Relaxed structures: AlGaZnO4

In AlGaZnO4, one Zn atom in 4 was replaced by Li, Sb or Au. All runs used one cell of 28 atoms, in which the atoms and the lattice relaxed.

AlGaZnO4 (Imma), relaxed in r2SCAN:
{"group": "Imma", "cell": {"a": 5.76, "b": 5.835, "c": 8.22}, "sites": [["Al", "4d", 0.25, 0.25, 0.75], ["Ga", "4b", 0, 0, 0.5], ["O", "8h", 0, 0.0309, 0.7414], ["O", "8i", 0.2298, 0.25, 0.5176], ["Zn", "4e", 0, 0.25, 0.1266]]}

AlGaZnO4 (Imma), relaxed in r2SCAN+rVV10:
{"group": "Imma", "cell": {"a": 5.746, "b": 5.822, "c": 8.201}, "sites": [["Al", "4d", 0.25, 0.25, 0.75], ["Ga", "4b", 0, 0, 0.5], ["O", "8h", 0, 0.0307, 0.7415], ["O", "8i", 0.2301, 0.25, 0.5175], ["Zn", "4e", 0, 0.25, 0.1268]]}

Li substituting for Zn in AlGaZnO4 (Imma), 1 in 4, spin-polarized, relaxed in r2SCAN:
28
Lattice="5.7244 0 0 0 5.8434 0 0 0 8.2125" pbc="T T T"
O 1.544 4.383 0.155
O 4.18 4.383 0.155
Zn 0 1.461 1.045
O 2.862 3.096 1.99
Al 1.43 4.383 2.041
Al 4.294 4.383 2.041
O 2.862 5.669 1.99
O 0 3.099 2.135
O 0 5.666 2.135
Zn 2.862 1.461 3.051
O 1.327 4.383 3.956
O 4.397 4.383 3.956
Ga 0 2.931 4.138
Ga 0 5.834 4.138
O 1.327 1.461 4.233
O 4.397 1.461 4.233
Zn 2.862 4.383 5.173
O 0 0.188 6.074
O 0 2.734 6.074
O 2.862 0.189 6.228
Al 1.406 1.461 6.162
Al 4.318 1.461 6.162
O 2.862 2.733 6.228
Li 0 4.383 7.146
O 1.549 1.461 8.078
O 4.176 1.461 8.078
Ga 2.862 2.943 8.198
Ga 2.862 5.822 8.198

Li substituting for Zn in AlGaZnO4 (Imma), 1 in 4, spin-polarized, relaxed in r2SCAN+rVV10:
28
Lattice="5.7105 0 0 0 5.8292 0 0 0 8.193" pbc="T T T"
O 1.536 4.372 0.151
O 4.174 4.372 0.151
Zn 0 1.457 1.045
O 2.855 3.088 1.985
Al 1.426 4.372 2.035
Al 4.284 4.372 2.035
O 2.855 5.655 1.985
O 0 3.09 2.13
O 0 5.654 2.13
Zn 2.855 1.457 3.041
O 1.327 4.372 3.947
O 4.384 4.372 3.947
Ga 0 2.924 4.129
Ga 0 5.819 4.129
O 1.325 1.457 4.222
O 4.385 1.457 4.222
Zn 2.855 4.372 5.163
O 0 0.183 6.062
Al 1.401 1.457 6.148
Al 4.309 1.457 6.148
O 0 2.732 6.062
O 2.855 0.188 6.211
O 2.855 2.727 6.211
Li 0 4.372 7.129
O 1.544 1.457 8.06
O 4.167 1.457 8.06
Ga 2.855 2.936 8.177
Ga 2.855 5.807 8.177

Sb substituting for Zn in AlGaZnO4 (Imma), 1 in 4, spin-polarized, relaxed in r2SCAN:
28
Lattice="5.7549 0 0 0 5.9705 0 0 0 8.461" pbc="T T T"
Ga 2.877 0.01 0.072
Ga 2.877 2.976 0.072
O 1.599 4.478 0.334
O 4.156 4.478 0.334
Zn 0 1.493 1.099
O 2.877 3.158 2.098
O 2.877 5.798 2.098
O 0 3.169 2.214
Al 1.461 4.478 2.187
Al 4.294 4.478 2.187
O 0 5.786 2.214
Zn 2.877 1.493 3.131
O 1.316 4.478 4.092
O 4.439 4.478 4.092
Ga 0 0.035 4.151
Ga 0 2.95 4.151
O 1.343 1.493 4.329
O 4.412 1.493 4.329
Zn 2.877 4.478 5.367
O 0 0.329 6.124
O 0 2.656 6.124
Al 1.486 1.493 6.281
Al 4.269 1.493 6.281
O 2.877 0.212 6.437
O 2.877 2.773 6.437
Sb 0 4.478 7.14
O 1.548 1.493 8.308
O 4.207 1.493 8.308

Sb substituting for Zn in AlGaZnO4 (Imma), 1 in 4, spin-polarized, relaxed in PBEsol:
28
Lattice="5.7826 0 0 0 5.9987 0 0 0 8.4294" pbc="T T T"
Ga 2.891 0.026 0.062
Ga 2.891 2.973 0.062
O 1.602 4.499 0.296
O 4.18 4.499 0.296
Zn 0 1.5 1.099
O 2.891 3.18 2.083
O 2.891 5.818 2.083
O 0 3.192 2.192
Al 1.465 4.499 2.179
Al 4.318 4.499 2.179
O 0 5.806 2.192
Zn 2.891 1.5 3.118
Ga 0 0.034 4.143
Ga 0 2.966 4.143
O 1.32 4.499 4.085
O 4.462 4.499 4.085
O 1.348 1.5 4.316
O 4.434 1.5 4.316
Zn 2.891 4.499 5.326
O 0 0.327 6.128
O 0 2.672 6.128
Al 1.491 1.5 6.262
Al 4.292 1.5 6.262
O 2.891 0.206 6.407
O 2.891 2.794 6.407
Sb 0 4.499 7.185
O 1.55 1.5 8.274
O 4.233 1.5 8.274

Sb substituting for Zn in AlGaZnO4 (Imma), 1 in 4, spin-polarized, relaxed in r2SCAN+rVV10:
28
Lattice="5.7382 0 0 0 5.9606 0 0 0 8.4385" pbc="T T T"
Ga 2.869 0.01 0.069
Ga 2.869 2.971 0.069
O 1.591 4.47 0.331
O 4.148 4.47 0.331
Zn 0 1.49 1.098
O 2.869 3.152 2.091
O 2.869 5.789 2.091
O 0 3.163 2.207
Al 1.456 4.47 2.182
Al 4.282 4.47 2.182
O 0 5.778 2.207
Zn 2.869 1.49 3.119
Ga 0 0.035 4.141
Ga 0 2.945 4.141
O 1.314 4.47 4.083
O 4.424 4.47 4.083
O 1.342 1.49 4.317
O 4.397 1.49 4.317
Zn 2.869 4.47 5.356
O 0 0.329 6.109
O 0 2.651 6.109
Al 1.481 1.49 6.266
Al 4.257 1.49 6.266
O 2.869 0.21 6.421
O 2.869 2.77 6.421
Sb 0 4.47 7.123
O 1.541 1.49 8.286
O 4.197 1.49 8.286

Au substituting for Zn in AlGaZnO4 (Imma), 1 in 4, spin-polarized, relaxed in r2SCAN:
28
Lattice="5.7757 0 0 0 5.8939 0 0 0 8.3719" pbc="T T T"
Ga 2.888 0.03 0.034
Ga 2.888 2.917 0.034
O 1.639 4.42 0.27
O 4.137 4.42 0.27
Zn 0 1.473 1.06
O 2.888 3.119 2.051
Al 1.459 4.42 2.148
Al 4.317 4.42 2.148
O 2.888 5.722 2.051
O 0 3.132 2.173
O 0 5.709 2.173
Zn 2.888 1.473 3.114
O 1.327 4.42 4.041
O 4.449 4.42 4.041
Ga 0 0.017 4.147
Ga 0 2.929 4.147
O 1.349 1.473 4.293
O 4.427 1.473 4.293
Zn 2.888 4.42 5.259
O 0 0.276 6.08
O 0 2.67 6.08
Al 1.461 1.473 6.232
Al 4.314 1.473 6.232
O 2.888 0.182 6.368
O 2.888 2.765 6.368
Au 0 4.42 7.311
O 1.554 1.473 8.209
O 4.221 1.473 8.209

Au substituting for Zn in AlGaZnO4 (Imma), 1 in 4, spin-polarized, relaxed in PBEsol:
28
Lattice="5.7959 0 0 0 5.9008 0 0 0 8.3579" pbc="T T T"
Ga 2.898 0.026 0.035
Ga 2.898 2.925 0.035
O 1.645 4.426 0.258
O 4.151 4.426 0.258
Zn 0 1.475 1.054
O 2.898 3.12 2.056
Al 1.464 4.426 2.138
Al 4.332 4.426 2.138
O 2.898 5.731 2.056
O 0 3.134 2.162
O 0 5.717 2.162
Zn 2.898 1.475 3.113
O 1.331 4.426 4.041
O 4.465 4.426 4.041
Ga 0 0.017 4.138
Ga 0 2.933 4.138
O 1.352 1.475 4.29
O 4.444 1.475 4.29
Zn 2.898 4.426 5.255
O 0 0.28 6.089
O 0 2.67 6.089
Al 1.474 1.475 6.229
Al 4.322 1.475 6.229
O 2.898 0.182 6.351
O 2.898 2.769 6.351
Au 0 4.426 7.262
O 1.56 1.475 8.198
O 4.236 1.475 8.198

Au substituting for Zn in AlGaZnO4 (Imma), 1 in 4, spin-polarized, relaxed in r2SCAN+rVV10:
28
Lattice="5.7605 0 0 0 5.8797 0 0 0 8.3534" pbc="T T T"
Ga 2.88 0.03 0.034
Ga 2.88 2.91 0.034
O 1.633 4.41 0.269
O 4.128 4.41 0.269
Zn 0 1.47 1.059
O 2.88 3.11 2.046
O 2.88 5.71 2.046
Al 1.455 4.41 2.142
Al 4.305 4.41 2.142
O 0 3.123 2.167
O 0 5.696 2.167
Zn 2.88 1.47 3.105
O 1.325 4.41 4.033
O 4.436 4.41 4.033
Ga 0 0.017 4.138
Ga 0 2.922 4.138
O 1.347 1.47 4.283
O 4.414 1.47 4.283
Zn 2.88 4.41 5.25
O 0 0.275 6.067
O 0 2.665 6.067
Al 1.458 1.47 6.219
Al 4.303 1.47 6.219
O 2.88 0.18 6.354
O 2.88 2.76 6.354
Au 0 4.41 7.292
O 1.548 1.47 8.19
O 4.212 1.47 8.19
